Relaxed structures: Cr2Fe2C

In Cr2Fe2C, every Fe atom was replaced by Mn or Cu. Each began in the structure of Cr2Fe2C, and the atoms and the lattice relaxed within its symmetry.

Cr2Fe2C (P4/mmm), unstable to distortion according to a learned potential, relaxed in PBE (VASP) (doubtful):
{"group": "P4/mmm", "cell": {"a": 3.667, "c": 3.833}, "sites": [["C", "1d", 0.5, 0.5, 0.5], ["Cr", "1a", 0, 0, 0], ["Cr", "1c", 0.5, 0.5, 0], ["Fe", "2e", 0, 0.5, 0.5]]}
